Crystal record: MgNd10FeSb4 (I422)

The starting structure is that of Zr10NiSnSb4 (I422), with Zr replaced by Nd, Ni replaced by Fe, and Sn replaced by Mg.

Method
VASP relaxed the atoms and the lattice in PBE, with PBE PAW potentials (Mg, Fe_pv, Sb, Nd_3), a 520 eV cutoff, Gaussian smearing of 0.1 eV and 5×5×5 k-points along the computed cell's own vectors. The spins are collinear and spin–orbit coupling is left out, so no moment has an orbital part. An atom's moment is the part within a sphere round it, so the atoms' moments needn't add up to the cell's. In a test, such moments on V to Ni lay typically 0.2 to 0.4 μB from measured ordered moments.

Computing times, on virtual CPUs of a shared Intel Xeon server
Method | k-points | Work | Runs | Total CPU time
PBE (VASP) | 5×5×5 | 1 cell of 16 atoms, relaxed | 3 | 2.6 h
A total includes any relaxation, mostly from another method's geometry, and further runs for band edges, spin states, other properties or references, whose cells and meshes can differ.

The 4f electrons of Nd are frozen in the core, as in Nd³⁺, so no computed moment includes theirs. By Hund's rules the free ion has 3.27 μB, from spin and orbit together, and a crystal's field can lower that. The PBE formation energy is against the pure elements, each relaxed by the same method, and has no fitted corrections. In a test on known compounds, such values lay typically 0.05 eV per atom from measured enthalpies, and over 0.18 in one case of ten. It doesn't show whether the crystal is stable against other compounds.

Structure
The crystal is tetragonal, I422 (No. 97), with a = 12.394 Å, c = 6.226 Å. These and the sites are of the conventional cell, and the computed one has 16 atoms.

Element | Site | Position | Spin moment in PBE, without the 4f electrons of Nd (μB)
Mg | 2a | 0, 0, 0 | 0.01
Fe | 2b | 0, 0, 1/2 | −2.41
Sb | 8j | 0.1614, 0.3386, 1/4 | −0.01
Nd | 16k | 0.2126, 0.0787, 0.2630 | 0.20
Nd | 4c | 0, 1/2, 0 | 0.01

Results
Net spin moment of the 16-atom cell, without the 4f electrons of Nd: PBE gives 1.33 μB
Formation energy: PBE gives −0.543 eV/atom
Volume: PBE gives 29.89 Å³ per atom

In PBE the state given has parallel spins, and no gap or one of under 0.1 eV. Its spins started with sizes of 3 μB on Fe. The crystal was relaxed from a start with parallel spins. No other order was tried, so the true one is left open. The relaxation kept the symmetry of the atoms and their starting spins. Any distortions of under 0.02 Å were then averaged out.